Relaxed structures: Be2Zn3SSe4

In Be2Zn3SSe4, one S atom in 5 was replaced by P, As or Te. All runs used one cell of 50 atoms, in which the atoms and the lattice relaxed.

P substituting for S in Be2Zn3SSe4 (I-4m2), 1 in 5, spin-polarized, relaxed in HSE06:
{"group": "I-4", "cell": {"a": 8.554, "c": 27.361}, "sites": [["Be", "4e", 0, 0, 0.2091], ["Be", "8g", 0.1008, 0.301, 0.2906], ["Be", "8g", 0.1045, 0.2909, 0.7118], ["P", "2d", 0, 0.5, 0.75], ["S", "8g", 0.0953, 0.798, 0.2494], ["Se", "4f", 0, 0.5, 0.1647], ["Se", "4f", 0, 0.5, 0.5548], ["Se", "8g", 0.099, 0.8002, 0.6657], ["Se", "8g", 0.1002, 0.8, 0.445], ["Se", "8g", 0.1008, 0.799, 0.8345], ["Se", "8g", 0.1013, 0.8009, 0.0552], ["Zn", "2a", 0, 0, 0], ["Zn", "4e", 0, 0, 0.39], ["Zn", "8g", 0.0996, 0.3017, 0.8896], ["Zn", "8g", 0.0997, 0.2991, 0.1097], ["Zn", "8g", 0.1003, 0.2999, 0.4999]]}

P substituting for S in Be2Zn3SSe4 (I-4m2), 1 in 5, spin-polarized, relaxed in PBEsol:
{"group": "I-4", "cell": {"a": 8.479, "c": 27.11}, "sites": [["Be", "4e", 0, 0, 0.2091], ["Be", "8g", 0.1008, 0.3006, 0.2906], ["Be", "8g", 0.1025, 0.2949, 0.7114], ["P", "2d", 0, 0.5, 0.75], ["S", "8g", 0.0963, 0.7986, 0.2496], ["Se", "4f", 0, 0.5, 0.1643], ["Se", "4f", 0, 0.5, 0.5548], ["Se", "8g", 0.0991, 0.8005, 0.665], ["Se", "8g", 0.1001, 0.7997, 0.4452], ["Se", "8g", 0.1008, 0.7995, 0.8352], ["Se", "8g", 0.1013, 0.8007, 0.0549], ["Zn", "2a", 0, 0, 0], ["Zn", "4e", 0, 0, 0.3904], ["Zn", "8g", 0.0993, 0.2991, 0.1095], ["Zn", "8g", 0.0998, 0.3012, 0.8898], ["Zn", "8g", 0.1001, 0.3001, 0.5]]}

P substituting for S in Be2Zn3SSe4 (I-4m2), 1 in 5, spin-polarized, relaxed in r2SCAN:
{"group": "I-4", "cell": {"a": 8.537, "c": 27.253}, "sites": [["Be", "4e", 0, 0, 0.2087], ["Be", "8g", 0.1008, 0.3009, 0.291], ["Be", "8g", 0.1037, 0.2924, 0.7113], ["P", "2d", 0, 0.5, 0.75], ["S", "8g", 0.0957, 0.7982, 0.2495], ["Se", "4f", 0, 0.5, 0.1638], ["Se", "4f", 0, 0.5, 0.5545], ["Se", "8g", 0.0992, 0.8002, 0.6647], ["Se", "8g", 0.1002, 0.8, 0.4453], ["Se", "8g", 0.1007, 0.7992, 0.8355], ["Se", "8g", 0.1012, 0.8008, 0.0548], ["Zn", "2a", 0, 0, 0], ["Zn", "4e", 0, 0, 0.3906], ["Zn", "8g", 0.0996, 0.2992, 0.1091], ["Zn", "8g", 0.0997, 0.3014, 0.8902], ["Zn", "8g", 0.1002, 0.3, 0.4999]]}

As substituting for S in Be2Zn3SSe4 (I-4m2), 1 in 5, spin-polarized, relaxed in HSE06:
{"group": "I-4", "cell": {"a": 8.568, "c": 27.392}, "sites": [["As", "2d", 0, 0.5, 0.75], ["Be", "4e", 0, 0, 0.209], ["Be", "8g", 0.1012, 0.3014, 0.2907], ["Be", "8g", 0.1074, 0.2848, 0.7105], ["S", "8g", 0.0934, 0.7974, 0.2494], ["Se", "4f", 0, 0.5, 0.1645], ["Se", "4f", 0, 0.5, 0.5548], ["Se", "8g", 0.0992, 0.8013, 0.6652], ["Se", "8g", 0.1003, 0.7994, 0.4452], ["Se", "8g", 0.1015, 0.8001, 0.8349], ["Se", "8g", 0.102, 0.8011, 0.055], ["Zn", "2a", 0, 0, 0], ["Zn", "4e", 0, 0, 0.3907], ["Zn", "8g", 0.0986, 0.2992, 0.1093], ["Zn", "8g", 0.0993, 0.302, 0.8896], ["Zn", "8g", 0.1004, 0.2999, 0.4999]]}

As substituting for S in Be2Zn3SSe4 (I-4m2), 1 in 5, spin-polarized, relaxed in PBEsol:
{"group": "I-4", "cell": {"a": 8.498, "c": 27.113}, "sites": [["As", "2d", 0, 0.5, 0.75], ["Be", "4e", 0, 0, 0.209], ["Be", "8g", 0.1015, 0.3013, 0.2908], ["Be", "8g", 0.1061, 0.2874, 0.7102], ["S", "8g", 0.0938, 0.7977, 0.2496], ["Se", "4f", 0, 0.5, 0.1641], ["Se", "4f", 0, 0.5, 0.5546], ["Se", "8g", 0.0993, 0.8013, 0.6646], ["Se", "8g", 0.1003, 0.7993, 0.4453], ["Se", "8g", 0.1013, 0.8001, 0.8355], ["Se", "8g", 0.1021, 0.8011, 0.0548], ["Zn", "2a", 0, 0, 0], ["Zn", "4e", 0, 0, 0.391], ["Zn", "8g", 0.0984, 0.2992, 0.109], ["Zn", "8g", 0.0993, 0.3018, 0.8899], ["Zn", "8g", 0.1003, 0.3, 0.5]]}

As substituting for S in Be2Zn3SSe4 (I-4m2), 1 in 5, spin-polarized, relaxed in r2SCAN:
{"group": "I-4", "cell": {"a": 8.553, "c": 27.282}, "sites": [["As", "2d", 0, 0.5, 0.75], ["Be", "4e", 0, 0, 0.2086], ["Be", "8g", 0.1012, 0.3014, 0.2912], ["Be", "8g", 0.1067, 0.2861, 0.7101], ["S", "8g", 0.0937, 0.7976, 0.2495], ["Se", "4f", 0, 0.5, 0.1636], ["Se", "4f", 0, 0.5, 0.5545], ["Se", "8g", 0.0994, 0.8013, 0.6642], ["Se", "8g", 0.1003, 0.7994, 0.4455], ["Se", "8g", 0.1014, 0.8001, 0.8359], ["Se", "8g", 0.1019, 0.801, 0.0547], ["Zn", "2a", 0, 0, 0], ["Zn", "4e", 0, 0, 0.3913], ["Zn", "8g", 0.0987, 0.2993, 0.1087], ["Zn", "8g", 0.0994, 0.3018, 0.8903], ["Zn", "8g", 0.1003, 0.3, 0.4999]]}

Te substituting for S in Be2Zn3SSe4 (I-4m2), 1 in 5, relaxed in HSE06:
{"group": "I-4", "cell": {"a": 8.574, "c": 27.614}, "sites": [["Be", "4e", 0, 0, 0.2094], ["Be", "8g", 0.1007, 0.301, 0.2907], ["Be", "8g", 0.1096, 0.2798, 0.7053], ["S", "8g", 0.0944, 0.7981, 0.2501], ["Se", "4f", 0, 0.5, 0.1647], ["Se", "4f", 0, 0.5, 0.5551], ["Se", "8g", 0.1006, 0.7977, 0.4459], ["Se", "8g", 0.1011, 0.805, 0.6632], ["Se", "8g", 0.1028, 0.8007, 0.0543], ["Se", "8g", 0.1029, 0.8046, 0.8366], ["Te", "2d", 0, 0.5, 0.75], ["Zn", "2a", 0, 0, 0], ["Zn", "4e", 0, 0, 0.3928], ["Zn", "8g", 0.0958, 0.301, 0.1085], ["Zn", "8g", 0.0992, 0.3009, 0.89], ["Zn", "8g", 0.1003, 0.3005, 0.5004]]}

Te substituting for S in Be2Zn3SSe4 (I-4m2), 1 in 5, relaxed in PBEsol:
{"group": "I-4", "cell": {"a": 8.51, "c": 27.318}, "sites": [["Be", "4e", 0, 0, 0.2092], ["Be", "8g", 0.1012, 0.3013, 0.2909], ["Be", "8g", 0.1099, 0.2793, 0.7049], ["S", "8g", 0.094, 0.7981, 0.2501], ["Se", "4f", 0, 0.5, 0.1641], ["Se", "4f", 0, 0.5, 0.5549], ["Se", "8g", 0.1006, 0.7976, 0.446], ["Se", "8g", 0.1012, 0.805, 0.6626], ["Se", "8g", 0.1027, 0.8046, 0.8372], ["Se", "8g", 0.103, 0.8008, 0.0542], ["Te", "2d", 0, 0.5, 0.75], ["Zn", "2a", 0, 0, 0], ["Zn", "4e", 0, 0, 0.3932], ["Zn", "8g", 0.0956, 0.301, 0.1081], ["Zn", "8g", 0.0991, 0.301, 0.8904], ["Zn", "8g", 0.1003, 0.3005, 0.5004]]}

Te substituting for S in Be2Zn3SSe4 (I-4m2), 1 in 5, relaxed in r2SCAN:
{"group": "I-4", "cell": {"a": 8.561, "c": 27.499}, "sites": [["Be", "4e", 0, 0, 0.2089], ["Be", "8g", 0.1008, 0.3011, 0.2912], ["Be", "8g", 0.1097, 0.2797, 0.7047], ["S", "8g", 0.0943, 0.7981, 0.2502], ["Se", "4f", 0, 0.5, 0.1637], ["Se", "4f", 0, 0.5, 0.5548], ["Se", "8g", 0.1006, 0.7977, 0.4462], ["Se", "8g", 0.1012, 0.8049, 0.6622], ["Se", "8g", 0.1027, 0.8007, 0.054], ["Se", "8g", 0.1028, 0.8046, 0.8376], ["Te", "2d", 0, 0.5, 0.75], ["Zn", "2a", 0, 0, 0], ["Zn", "4e", 0, 0, 0.3934], ["Zn", "8g", 0.0958, 0.301, 0.1078], ["Zn", "8g", 0.0992, 0.3008, 0.8907], ["Zn", "8g", 0.1002, 0.3005, 0.5004]]}
